Relaxed structures: Cs2LiGaI6

In Cs2LiGaI6, every Ga atom was replaced by Al, Sc or In. Each began in the structure of Cs2LiGaI6, and the atoms and the lattice relaxed within its symmetry.

Cs2LiInI6 (P4/mmm), held on the lattice of Cs2LiGaI6, relaxed in PBEsol (VASP):
{"group": "P4/mmm", "cell": {"a": 5.753, "c": 11.565}, "sites": [["Cs", "2g", 0, 0, 0.2775], ["I", "2e", 0, 0.5, 0.5], ["I", "2f", 0, 0.5, 0], ["I", "2h", 0.5, 0.5, 0.2429], ["In", "1c", 0.5, 0.5, 0], ["Li", "1d", 0.5, 0.5, 0.5]]}
